Relaxed structures: Sr2BiTaO6

Hydrostatic pressure was applied to Sr2BiTaO6. The atoms and the lattice relaxed at each pressure.

Sr2BiTaO6 (Pmm2), unstable to distortion according to a learned potential, relaxed in PBEsol (our DFT code):
{"group": "Pmm2", "cell": {"a": 3.964, "b": 7.806, "c": 5.378}, "sites": [["Bi", "1d", 0.5, 0.5, 0.3845], ["O", "1a", 0, 0, 0.4584], ["O", "1b", 0, 0.5, 0.56], ["O", "1c", 0.5, 0, 0.0572], ["O", "1d", 0.5, 0.5, 0.9743], ["O", "2h", 0.5, 0.2187, 0.5582], ["Sr", "2g", 0, 0.2634, 0.8338], ["Ta", "1c", 0.5, 0, 0.4011]]}

Sr2BiTaO6 (Pmm2), unstable to distortion according to a learned potential, relaxed in r2SCAN (VASP):
{"group": "Pmm2", "cell": {"a": 3.98, "b": 7.793, "c": 5.426}, "sites": [["Bi", "1d", 0.5, 0.5, 0.3908], ["O", "1a", 0, 0, 0.4372], ["O", "1b", 0, 0.5, 0.5644], ["O", "1c", 0.5, 0, 0.0503], ["O", "1d", 0.5, 0.5, 0.981], ["O", "2h", 0.5, 0.216, 0.5584], ["Sr", "2g", 0, 0.2615, 0.8424], ["Ta", "1c", 0.5, 0, 0.3942]]}

Sr2BiTaO6 (Pmm2), unstable to distortion according to a learned potential, relaxed in LDA (SIESTA):
{"group": "Pmm2", "cell": {"a": 3.944, "b": 7.684, "c": 5.319}, "sites": [["Bi", "1d", 0.5, 0.5, 0.3907], ["O", "1a", 0, 0, 0.4322], ["O", "1b", 0, 0.5, 0.5728], ["O", "1c", 0.5, 0, 0.0435], ["O", "1d", 0.5, 0.5, 0.9702], ["O", "2h", 0.5, 0.2152, 0.5636], ["Sr", "2g", 0, 0.2592, 0.8451], ["Ta", "1c", 0.5, 0, 0.3927]]}

Sr2BiTaO6 (Pmm2), at 2 GPa, relaxed in PBEsol (our DFT code):
{"group": "Pmm2", "cell": {"a": 3.953, "b": 7.709, "c": 5.29}, "sites": [["Bi", "1d", 0.5, 0.5, 0.3896], ["O", "1a", 0, 0, 0.4422], ["O", "1b", 0, 0.5, 0.565], ["O", "1c", 0.5, 0, 0.0445], ["O", "1d", 0.5, 0.5, 0.972], ["O", "2h", 0.5, 0.2177, 0.5615], ["Sr", "2g", 0, 0.2613, 0.844], ["Ta", "1c", 0.5, 0, 0.3955]]}

Sr2BiTaO6 (Pmm2), at 2 GPa, relaxed in r2SCAN (VASP):
{"group": "Pmm2", "cell": {"a": 3.964, "b": 7.686, "c": 5.364}, "sites": [["Bi", "1d", 0.5, 0.5, 0.3957], ["O", "1a", 0, 0, 0.4184], ["O", "1b", 0, 0.5, 0.5696], ["O", "1c", 0.5, 0, 0.0392], ["O", "1d", 0.5, 0.5, 0.9801], ["O", "2h", 0.5, 0.2148, 0.5616], ["Sr", "2g", 0, 0.2596, 0.8524], ["Ta", "1c", 0.5, 0, 0.3885]]}

Sr2BiTaO6 (Pmm2), at 2 GPa, relaxed in LDA (SIESTA):
{"group": "Pmm2", "cell": {"a": 3.931, "b": 7.586, "c": 5.256}, "sites": [["Bi", "1d", 0.5, 0.5, 0.3959], ["O", "1a", 0, 0, 0.4121], ["O", "1b", 0, 0.5, 0.5786], ["O", "1c", 0.5, 0, 0.0321], ["O", "1d", 0.5, 0.5, 0.9697], ["O", "2h", 0.5, 0.2137, 0.5669], ["Sr", "2g", 0, 0.2572, 0.8553], ["Ta", "1c", 0.5, 0, 0.3867]]}

Sr2BiTaO6 (Pmm2), at 4 GPa, relaxed in PBEsol (our DFT code):
{"group": "Pmm2", "cell": {"a": 3.943, "b": 7.629, "c": 5.216}, "sites": [["Bi", "1d", 0.5, 0.5, 0.3935], ["O", "1a", 0, 0, 0.4285], ["O", "1b", 0, 0.5, 0.5685], ["O", "1c", 0.5, 0, 0.0347], ["O", "1d", 0.5, 0.5, 0.9694], ["O", "2h", 0.5, 0.217, 0.5644], ["Sr", "2g", 0, 0.2598, 0.8524], ["Ta", "1c", 0.5, 0, 0.3915]]}

Sr2BiTaO6 (Pmm2), at 4 GPa, relaxed in r2SCAN (VASP):
{"group": "Pmm2", "cell": {"a": 3.948, "b": 7.591, "c": 5.318}, "sites": [["Bi", "1d", 0.5, 0.5, 0.3992], ["O", "1a", 0, 0, 0.4023], ["O", "1b", 0, 0.5, 0.5736], ["O", "1c", 0.5, 0, 0.0308], ["O", "1d", 0.5, 0.5, 0.9792], ["O", "2h", 0.5, 0.2139, 0.5645], ["Sr", "2g", 0, 0.2581, 0.8607], ["Ta", "1c", 0.5, 0, 0.3841]]}

Sr2BiTaO6 (Pmm2), at 4 GPa, relaxed in LDA (SIESTA):
{"group": "Pmm2", "cell": {"a": 3.919, "b": 7.511, "c": 5.199}, "sites": [["Bi", "1d", 0.5, 0.5, 0.3987], ["O", "1a", 0, 0, 0.3995], ["O", "1b", 0, 0.5, 0.5817], ["O", "1c", 0.5, 0, 0.0244], ["O", "1d", 0.5, 0.5, 0.9677], ["O", "2h", 0.5, 0.213, 0.5695], ["Sr", "2g", 0, 0.2559, 0.8626], ["Ta", "1c", 0.5, 0, 0.3834]]}

Sr2BiTaO6 (Pmm2), at 6 GPa, relaxed in PBEsol (our DFT code):
{"group": "Pmm2", "cell": {"a": 3.936, "b": 7.569, "c": 5.144}, "sites": [["Bi", "1d", 0.5, 0.5, 0.396], ["O", "1a", 0, 0, 0.4195], ["O", "1b", 0, 0.5, 0.5703], ["O", "1c", 0.5, 0, 0.0273], ["O", "1d", 0.5, 0.5, 0.9658], ["O", "2h", 0.5, 0.2169, 0.5668], ["Sr", "2g", 0, 0.2588, 0.8589], ["Ta", "1c", 0.5, 0, 0.3893]]}

Sr2BiTaO6 (Pmm2), at 6 GPa, relaxed in r2SCAN (VASP):
{"group": "Pmm2", "cell": {"a": 3.936, "b": 7.521, "c": 5.268}, "sites": [["Bi", "1d", 0.5, 0.5, 0.4008], ["O", "1a", 0, 0, 0.3933], ["O", "1b", 0, 0.5, 0.5751], ["O", "1c", 0.5, 0, 0.0251], ["O", "1d", 0.5, 0.5, 0.9765], ["O", "2h", 0.5, 0.2136, 0.5669], ["Sr", "2g", 0, 0.2571, 0.8663], ["Ta", "1c", 0.5, 0, 0.3821]]}

Sr2BiTaO6 (Pmm2), at 6 GPa, relaxed in LDA (SIESTA):
{"group": "Pmm2", "cell": {"a": 3.911, "b": 7.463, "c": 5.136}, "sites": [["Bi", "1d", 0.5, 0.5, 0.3994], ["O", "1a", 0, 0, 0.3949], ["O", "1b", 0, 0.5, 0.5821], ["O", "1c", 0.5, 0, 0.0195], ["O", "1d", 0.5, 0.5, 0.9634], ["O", "2h", 0.5, 0.2133, 0.5715], ["Sr", "2g", 0, 0.2552, 0.8672], ["Ta", "1c", 0.5, 0, 0.3828]]}
